Cubic ZrTiZn4 from first principles

The starting structure is a calculated one from the Alexandria database (agm001186443).

How was it computed?
We optimised the atoms and lattice with plane-wave r2SCAN in our DFT code, keeping the symmetry. For comparison we relaxed it with the hybrid HSE06 (our DFT code) and PBEsol (our DFT code).

Computing times, on virtual CPUs of a shared AMD EPYC server
Method | k-points | One run
r2SCAN (our DFT code) | 10×10×10 | 61 s on 1 CPU
PBEsol (our DFT code) | 10×10×10 | 53 s on 1 CPU
r2SCAN (our DFT code, second run) | 10×10×10 | 1.7 min on 1 CPU
r2SCAN-L (VASP) | 10×10×10 | not given
HISS (our DFT code) | 8×8×8 | 69 s on 8 CPUs
HSE06 (our DFT code) | 8×8×8 | 68 s on 8 CPUs
PBEsol+DMFT (w2dynamics) | 14×14×14 | not given
One run is the wall time to compute the 6-atom cell from scratch, at fixed geometry with those k-points, plus any analysis of its bands, orbitals and charges, which differs between methods. DMFT's k-points and times are for primitive cells, which can have fewer atoms, and one run covers its bands and all the iterations of its loop.

r2SCAN tends to overstate a metal's moments. HSE06 tends to make a metal's bands too wide and its moments too large, so a GGA is often nearer to measurement. Bulk ZrTiZn4 was computed with parallel spins. At its relaxed geometry under PBEsol, the lower of two antiparallel starts ends about 20 meV per magnetic atom higher, and no other order was tried. That test may not hold for r2SCAN, which finds much larger moments.

What does the calculation predict?
Property | Method and value
Formation energy (eV/atom) | r2SCAN gives −0.338, HSE06 gives −0.300, PBEsol gives −0.270
Spin moment per atom (μB) | r2SCAN gives 0.43, HSE06 gives 0.45, PBEsol gives 0.33
Volume per atom (Å³) | r2SCAN gives 15.69, HSE06 gives 16.06, PBEsol gives 15.29
Bulk modulus (GPa) | r2SCAN gives 115, HSE06 gives 106, PBEsol gives 119

It has no band gap in r2SCAN, and the states at the Fermi level are mainly Ti d and Zr d. It has none in HISS or HSE06 either. Dynamical mean-field theory (PBEsol+DMFT in w2dynamics; U = 3.7 eV and J = 0.57 eV on Ti d) describes the paramagnet at 600 K. Such results depend on U and J. The paramagnet is a metal whose quasiparticles are damped, so its mass enhancement is rough. It has a mass enhancement of 1.7 and unscreened d moments of up to 1.1 μB.

What is known of its stability?
At 0 K, PBEsol finds no imaginary vibration at the zone centre.

Where are the atoms?
The crystal is cubic (F-43m). Its primitive cell in extended XYZ format, in Å:
6
Lattice="0 3.6109 3.6109 3.6109 0 3.6109 3.6109 3.6109 0" pbc="T T T"
Ti 5.416 5.416 5.416
Zn 4.513 2.709 4.513
Zn 4.513 4.513 2.709
Zn 2.709 2.709 2.709
Zn 2.709 4.513 4.513
Zr 0 0 0